Relaxed structures: BaHOBr

Films of BaHOBr with (010) faces were cut to different thicknesses. Each has the bulk's composition, and bare surfaces. The in-plane lattice was held at the bulk's, and all atoms relaxed.

BaHOBr (Pnma), relaxed in r2SCAN:
{"group": "Pnma", "cell": {"a": 7.606, "b": 4.392, "c": 10.508}, "sites": [["Ba", "4c", 0.196, 0.25, 0.9076], ["Br", "4c", 0.0344, 0.75, 0.6768], ["H", "4c", 0.2369, 0.75, 0.0959], ["O", "4c", 0.139, 0.75, 0.0377]]}

BaHOBr (Pnma), relaxed in r2SCAN+rVV10:
{"group": "Pnma", "cell": {"a": 7.556, "b": 4.375, "c": 10.241}, "sites": [["Ba", "4c", 0.196, 0.25, 0.9055], ["Br", "4c", 0.0321, 0.75, 0.6755], ["H", "4c", 0.244, 0.75, 0.0957], ["O", "4c", 0.1401, 0.75, 0.0409]]}

The (010) surface of BaHOBr (Pnma), 4.3 Å film, relaxed in r2SCAN:
16
Lattice="10.4919 0 0 0 7.6054 0 0 0 15.159" pbc="T T F"
H 6.79 3.057 5.72
H 8.948 6.86 5.72
Br 1.046 3.053 5.865
Br 4.2 6.856 5.865
O 6.962 3.203 6.655
O 8.775 7.006 6.655
Ba 8.969 1.799 7.567
Ba 3.723 2.004 7.592
Ba 6.769 5.602 7.567
Ba 1.523 5.806 7.592
O 1.716 0.6 8.504
O 3.529 4.403 8.504
Br 6.292 0.75 9.294
Br 9.446 4.552 9.294
H 1.544 0.746 9.439
H 3.702 4.548 9.439

The (010) surface of BaHOBr (Pnma), 4.3 Å film, relaxed in PBEsol:
16
Lattice="10.4465 0 0 0 7.4599 0 0 0 15.159" pbc="T T F"
H 6.763 3.045 5.606
H 8.907 6.775 5.606
Br 1.096 2.939 5.932
Br 4.128 6.669 5.932
O 7.019 3.232 6.525
O 8.651 6.962 6.525
Ba 8.893 1.829 7.477
Ba 6.777 5.559 7.477
Ba 3.67 1.901 7.682
Ba 1.553 5.631 7.682
O 1.795 0.498 8.634
O 3.428 4.228 8.634
Br 6.319 0.791 9.227
Br 9.351 4.521 9.227
H 1.54 0.685 9.553
H 3.684 4.415 9.553

The (010) surface of BaHOBr (Pnma), 4.3 Å film, relaxed in r2SCAN+rVV10:
16
Lattice="10.284 0 0 0 7.5547 0 0 0 15.159" pbc="T T F"
H 6.589 2.934 5.81
Br 1.008 3.097 5.82
H 8.837 6.712 5.81
Br 4.134 6.874 5.82
O 6.628 3.034 6.768
O 8.798 6.811 6.768
Ba 3.751 2.08 7.512
Ba 1.391 5.858 7.512
Ba 8.893 1.697 7.647
Ba 6.533 5.474 7.647
O 1.486 0.744 8.391
O 3.656 4.521 8.391
Br 6.15 0.681 9.339
H 1.447 0.843 9.349
Br 9.276 4.458 9.339
H 3.695 4.62 9.349

The (010) surface of BaHOBr (Pnma), 6.5 Å film, relaxed in r2SCAN:
24
Lattice="10.4919 0 0 0 7.6054 0 0 0 17.318" pbc="T T F"
H 6.721 2.594 4.965
H 9.017 6.397 4.965
O 7.24 3.047 5.636
O 8.498 6.85 5.636
Ba 9.176 1.535 6.49
Ba 6.562 5.337 6.49
Br 1.702 3.184 6.663
Br 3.544 6.987 6.663
Br 6.921 0.386 8.659
O 0.034 0.549 8.659
H 0.711 1.242 8.659
Ba 4.061 2.011 8.659
Br 8.817 4.188 8.659
O 5.211 4.352 8.659
H 4.535 5.045 8.659
Ba 1.185 5.814 8.659
Br 1.702 3.184 10.655
Br 3.544 6.987 10.655
Ba 9.176 1.535 10.828
Ba 6.562 5.337 10.828
O 7.24 3.047 11.682
O 8.498 6.85 11.682
H 6.721 2.594 12.353
H 9.017 6.397 12.353

The (010) surface of BaHOBr (Pnma), 6.5 Å film, relaxed in PBEsol:
24
Lattice="10.4465 0 0 0 7.4599 0 0 0 17.318" pbc="T T F"
H 6.729 2.542 4.956
H 8.941 6.272 4.956
O 7.244 3.009 5.634
O 8.426 6.739 5.634
Ba 9.128 1.507 6.522
Ba 6.542 5.237 6.522
Br 1.672 3.087 6.709
Br 3.552 6.816 6.709
Br 6.881 0.403 8.659
O 0.027 0.528 8.659
H 0.696 1.247 8.659
Ba 4.023 1.964 8.659
Br 8.789 4.133 8.659
O 5.196 4.258 8.659
H 4.527 4.977 8.659
Ba 1.2 5.694 8.659
Br 1.672 3.087 10.609
Br 3.552 6.816 10.609
Ba 9.128 1.507 10.796
Ba 6.542 5.237 10.796
O 7.244 3.009 11.684
O 8.426 6.739 11.684
H 6.729 2.542 12.362
H 8.941 6.272 12.362

The (010) surface of BaHOBr (Pnma), 6.5 Å film, relaxed in r2SCAN+rVV10:
24
Lattice="10.284 0 0 0 7.5547 0 0 0 17.318" pbc="T T F"
H 6.376 2.47 5.138
H 9.05 6.248 5.138
O 6.945 2.942 5.755
O 8.481 6.719 5.755
Ba 9.014 1.537 6.492
Ba 6.412 5.314 6.492
Br 1.691 3.236 6.657
Br 3.451 7.014 6.657
Br 6.818 0.338 8.659
O 0.061 0.645 8.659
H 0.735 1.34 8.659
Ba 4.042 2.05 8.659
Br 8.608 4.116 8.659
O 5.081 4.422 8.659
H 4.407 5.117 8.659
Ba 1.1 5.827 8.659
Br 1.691 3.236 10.661
Br 3.451 7.014 10.661
Ba 9.014 1.537 10.827
Ba 6.412 5.314 10.827
O 6.945 2.942 11.563
O 8.481 6.719 11.563
H 6.376 2.47 12.18
H 9.05 6.248 12.18

The (010) surface of BaHOBr (Pnma), 6.5 Å film, relaxed in HSE06:
24
Lattice="10.7615 0 0 0 7.6056 0 0 0 17.318" pbc="T T F"
H 7.084 2.69 4.85
H 9.058 6.493 4.85
O 7.559 3.114 5.567
O 8.583 6.917 5.567
Ba 9.368 1.517 6.506
Ba 6.774 5.319 6.506
Br 1.702 3.114 6.69
Br 3.678 6.917 6.69
Br 7.052 0.439 8.659
O 10.755 0.463 8.659
H 0.664 1.158 8.659
Ba 4.116 1.979 8.659
Br 9.09 4.242 8.659
O 5.387 4.266 8.659
H 4.717 4.961 8.659
Ba 1.264 5.781 8.659
Br 1.702 3.114 10.628
Br 3.678 6.917 10.628
Ba 9.368 1.517 10.812
Ba 6.774 5.319 10.812
O 7.559 3.114 11.751
O 8.583 6.917 11.751
H 7.084 2.69 12.469
H 9.058 6.493 12.469

The (010) surface of BaHOBr (Pnma), 8.6 Å film, relaxed in r2SCAN:
32
Lattice="10.4919 0 0 0 7.6054 0 0 0 19.4771" pbc="T T F"
H 6.14 2.459 5.771
H 9.598 6.262 5.771
Br 4.585 0.109 5.972
Br 0.661 3.912 5.972
O 6.619 2.953 6.449
O 9.119 6.756 6.449
Ba 8.969 1.731 6.756
Ba 6.769 5.534 6.756
H 0.956 1.695 8.442
Ba 4.802 2.3 8.409
H 4.29 5.498 8.442
Ba 0.444 6.103 8.409
O 0.217 1.086 8.552
O 5.029 4.888 8.552
Br 7.31 0.199 9.296
Br 8.428 4.002 9.296
Br 2.064 3.603 10.181
Br 3.182 7.406 10.181
O 5.463 2.717 10.925
O 10.275 6.52 10.925
H 6.202 2.107 11.035
H 9.536 5.91 11.035
Ba 10.047 1.503 11.068
Ba 5.69 5.305 11.068
Ba 3.723 2.072 12.721
Ba 1.523 5.875 12.721
O 1.373 0.849 13.028
O 3.873 4.652 13.028
Br 9.831 3.693 13.505
Br 5.907 7.496 13.505
H 0.894 1.344 13.706
H 4.352 5.146 13.706

The (010) surface of BaHOBr (Pnma), 8.6 Å film, relaxed in PBEsol:
32
Lattice="10.4465 0 0 0 7.4599 0 0 0 19.4771" pbc="T T F"
Br 4.741 0.202 5.907
H 6.117 2.335 5.892
Br 0.482 3.932 5.907
H 9.553 6.065 5.892
O 6.59 2.909 6.532
O 9.08 6.639 6.532
Ba 8.91 1.706 6.812
Ba 6.759 5.435 6.812
Ba 4.769 2.264 8.416
Ba 0.454 5.994 8.416
H 0.95 1.728 8.536
H 4.273 5.458 8.536
O 0.215 1.086 8.575
O 5.008 4.816 8.575
Br 7.262 0.23 9.359
Br 8.408 3.96 9.359
Br 2.039 3.5 10.118
Br 3.185 7.23 10.118
H 6.173 2.002 10.941
O 5.438 2.644 10.902
H 9.496 5.732 10.941
O 10.232 6.374 10.902
Ba 9.992 1.466 11.061
Ba 5.678 5.196 11.061
Ba 3.687 2.024 12.665
Ba 1.536 5.754 12.665
O 1.367 0.821 12.945
O 3.856 4.551 12.945
H 0.894 1.395 13.585
Br 9.964 3.528 13.57
H 4.33 5.125 13.585
Br 5.705 7.258 13.57

The (010) surface of BaHOBr (Pnma), 8.6 Å film, relaxed in HSE06:
32
Lattice="10.7615 0 0 0 7.6056 0 0 0 19.4771" pbc="T T F"
H 6.383 2.493 5.81
H 9.759 6.296 5.81
Br 4.934 0.176 5.88
Br 0.446 3.979 5.88
O 6.835 2.986 6.504
O 9.307 6.789 6.504
Ba 9.161 1.745 6.816
Ba 6.981 5.548 6.816
H 0.952 1.653 8.441
Ba 4.989 2.293 8.4
H 4.429 5.456 8.441
Ba 0.391 6.096 8.4
O 0.193 1.074 8.555
O 5.188 4.876 8.555
Br 7.492 0.223 9.394
Br 8.65 4.026 9.394
Br 2.111 3.579 10.084
Br 3.269 7.382 10.084
O 5.574 2.729 10.922
O 10.568 6.532 10.922
H 6.332 2.15 11.036
H 9.81 5.953 11.036
Ba 10.37 1.51 11.077
Ba 5.772 5.313 11.077
Ba 3.78 2.058 12.661
Ba 1.6 5.86 12.661
O 1.454 0.816 12.973
O 3.926 4.619 12.973
Br 10.315 3.627 13.597
Br 5.827 7.429 13.597
H 1.003 1.309 13.667
H 4.378 5.112 13.667

The (010) surface of BaHOBr (Pnma), 10.8 Å film, relaxed in r2SCAN:
40
Lattice="10.4919 0 0 0 7.6054 0 0 0 21.6361" pbc="T T F"
H 6.392 2.581 5.192
H 9.346 6.384 5.192
O 6.971 2.998 5.836
O 8.766 6.801 5.836
Ba 9.095 1.632 6.524
Ba 6.643 5.435 6.524
Br 1.606 3.321 6.613
Br 3.64 7.124 6.613
H 0.907 1.487 8.15
H 4.339 5.29 8.15
O 0.262 0.83 8.447
O 4.984 4.633 8.447
Ba 4.258 2.164 8.555
Ba 0.988 5.967 8.555
Br 7.097 0.268 8.838
Br 8.641 4.071 8.838
Ba 9.767 1.405 10.818
H 6.177 2.009 10.818
O 5.455 2.648 10.818
Br 2.003 3.494 10.818
Ba 5.971 5.208 10.818
H 9.56 5.811 10.818
O 10.282 6.451 10.818
Br 3.243 7.297 10.818
Br 7.097 0.268 12.798
Br 8.641 4.071 12.798
Ba 4.258 2.164 13.081
Ba 0.988 5.967 13.081
O 0.262 0.83 13.189
O 4.984 4.633 13.189
H 0.907 1.487 13.486
H 4.339 5.29 13.486
Br 1.606 3.321 15.023
Br 3.64 7.124 15.023
Ba 9.095 1.632 15.112
Ba 6.643 5.435 15.112
O 6.971 2.998 15.8
O 8.766 6.801 15.8
H 6.392 2.581 16.444
H 9.346 6.384 16.444

The (010) surface of BaHOBr (Pnma), 10.8 Å film, relaxed in PBEsol:
40
Lattice="10.4465 0 0 0 7.4599 0 0 0 21.6361" pbc="T T F"
H 6.469 2.569 5.125
H 9.201 6.299 5.125
O 7.038 3.003 5.782
O 8.631 6.733 5.782
Ba 9.051 1.613 6.571
Ba 6.619 5.343 6.571
Br 1.594 3.214 6.701
Br 3.629 6.944 6.701
H 0.881 1.477 8.157
H 4.342 5.207 8.157
O 0.253 0.792 8.481
O 4.97 4.522 8.481
Ba 4.191 2.106 8.61
Ba 1.033 5.836 8.61
Br 7.047 0.296 8.862
Br 8.623 4.026 8.862
Ba 9.702 1.359 10.818
H 6.122 1.901 10.818
O 5.41 2.572 10.818
Br 1.973 3.382 10.818
Ba 5.968 5.089 10.818
H 9.548 5.631 10.818
O 10.259 6.302 10.818
Br 3.25 7.112 10.818
Br 7.047 0.296 12.774
Br 8.623 4.026 12.774
Ba 4.191 2.106 13.026
Ba 1.033 5.836 13.026
O 0.253 0.792 13.155
O 4.97 4.522 13.155
H 0.881 1.477 13.479
H 4.342 5.207 13.479
Br 1.594 3.214 14.935
Br 3.629 6.944 14.935
Ba 9.051 1.613 15.065
Ba 6.619 5.343 15.065
O 7.038 3.003 15.854
O 8.631 6.733 15.854
H 6.469 2.569 16.511
H 9.201 6.299 16.511

The (010) surface of BaHOBr (Pnma), 10.8 Å film, relaxed in r2SCAN+rVV10:
40
Lattice="10.284 0 0 0 7.5547 0 0 0 21.6361" pbc="T T F"
H 5.959 2.398 5.552
H 9.467 6.175 5.552
O 6.537 2.802 6.208
O 8.889 6.579 6.208
Br 1.534 3.359 6.535
Br 3.608 7.136 6.535
Ba 8.903 1.591 6.608
Ba 6.523 5.368 6.608
H 0.972 1.563 8.142
H 4.17 5.341 8.142
O 0.315 0.918 8.442
O 4.827 4.695 8.442
Ba 4.313 2.181 8.497
Ba 0.829 5.958 8.497
Br 7.026 0.202 8.9
Br 8.4 3.979 8.9
Ba 9.686 1.474 10.818
H 6.175 2.082 10.818
O 5.411 2.672 10.818
Br 2.036 3.597 10.818
Ba 5.74 5.251 10.818
H 9.251 5.859 10.818
O 10.015 6.449 10.818
Br 3.106 7.375 10.818
Br 7.026 0.202 12.736
Br 8.4 3.979 12.736
Ba 4.313 2.181 13.139
Ba 0.829 5.958 13.139
O 0.315 0.918 13.194
O 4.827 4.695 13.194
H 0.972 1.563 13.494
H 4.17 5.341 13.494
Ba 8.903 1.591 15.029
Ba 6.523 5.368 15.029
Br 1.534 3.359 15.101
Br 3.608 7.136 15.101
O 6.537 2.802 15.428
O 8.889 6.579 15.428
H 5.959 2.398 16.084
H 9.467 6.175 16.084
